Tetragonal Rh5Pd2Zn from first principles

Rh5Pd2Zn was built from Pt5Pd2Zn (I4/mmm) by replacing Pt by Rh.

VASP relaxed the cell in r2SCAN, with PBE PAW potentials (Zn, Rh_pv, Pd), a 450 eV cutoff, Gaussian smearing of 0.1 eV. A copy was also relaxed with PBEsol (VASP) and the machine-learned potential MACE-MPA-0.

Computing times, on virtual CPUs of a shared Intel Xeon server
Method | k-points | One run
r2SCAN (VASP) | 10×10×10 | 3.3 min on 8 CPUs
PBEsol (VASP) | 10×10×10 | 1.7 min on 2 CPUs
MACE-MPA-0 | n/a | under 1 s on 1 CPU
One run is the wall time to compute the 8-atom cell from scratch, at fixed geometry with those k-points, plus any analysis of its bands, orbitals and charges, which differs between methods.

The density of states is a broadened average over interpolated bands, and can be 20% or more from the value at the Fermi level itself.

The crystal is tetragonal (I4/mmm). Its primitive cell in POSCAR format:
Rh5Pd2Zn
1.0
0 -3.8134 0
0 0 -3.8134
7.7177 -1.9067 1.9067
Zn Pd Rh
1 2 5
Direct
0.5 0.5 0
0.2497 0.7503 0.5006
0.7503 0.2497 0.4994
0 0 0
0.6216 0.8784 0.7567
0.3784 0.1216 0.2433
0.1216 0.3784 0.7567
0.8784 0.6216 0.2433

Formation energy (eV/atom): r2SCAN gives −0.025, PBEsol gives −0.007, MACE-MPA-0 gives −0.024
Volume per atom (Å³): r2SCAN gives 14.03, PBEsol gives 13.73, MACE-MPA-0 gives 14.43
Bulk modulus (GPa): MACE-MPA-0 gives 199
Density of states at E_F (states/eV per atom): r2SCAN gives 1.37, PBEsol gives 1.43

It has no band gap in r2SCAN, and the states at the Fermi level are mainly Rh d and Pd d.

At 0 K, MACE-MPA-0 finds no imaginary vibration in a supercell of 32 atoms.